Relaxed structures: VS2

The crystal structure of VS2 was changed from octahedral (1T) to trigonal prismatic (2H) or pyrite. The composition was held, and the atoms and the lattice relaxed within each structure's symmetry.

VS2 (P-3m1), relaxed in r2SCAN+D3(BJ) (VASP):
{"group": "P-3m1", "cell": {"a": 3.176, "c": 5.787}, "sites": [["S", "2d", "1/3", "2/3", 0.2499], ["V", "1a", 0, 0, 0]]}

VS2 (P-3m1), relaxed in LDA (GPAW):
{"group": "P-3m1", "cell": {"a": 3.107, "c": 5.54}, "sites": [["S", "2d", "1/3", "2/3", 0.2629], ["V", "1a", 0, 0, 0]]}

VS2 (P63/mmc), spin-polarized, relaxed in r2SCAN+D3(BJ) (VASP):
{"group": "P6_3/mmc", "cell": {"a": 3.168, "c": 12.037}, "sites": [["S", "4f", "1/3", "2/3", 0.6273], ["V", "2c", "1/3", "2/3", 0.25]]}

VS2 (P63/mmc), spin-polarized, relaxed in LDA (GPAW) (doubtful):
{"group": "P6_3/mmc", "cell": {"a": 3.095, "c": 11.45}, "sites": [["S", "4f", "1/3", "2/3", 0.6222], ["V", "2c", "1/3", "2/3", 0.25]]}

VS2 (Pa-3), spin-polarized, relaxed in r2SCAN+D3(BJ) (VASP):
{"group": "Pa-3", "cell": {"a": 5.863}, "sites": [["S", "8c", 0.1047, 0.6047, 0.8953], ["V", "4a", 0, 0, 0]]}

VS2 (Pa-3), spin-polarized, relaxed in rev-vdW-DF2 (VASP):
{"group": "Pa-3", "cell": {"a": 5.842}, "sites": [["S", "8c", 0.1088, 0.6088, 0.8912], ["V", "4a", 0, 0, 0]]}

VS2 (Pa-3), spin-polarized, relaxed in LDA (GPAW) (doubtful):
{"group": "Pa-3", "cell": {"a": 5.703}, "sites": [["S", "8c", 0.1344, 0.6344, 0.8656], ["V", "4a", 0, 0, 0]]}
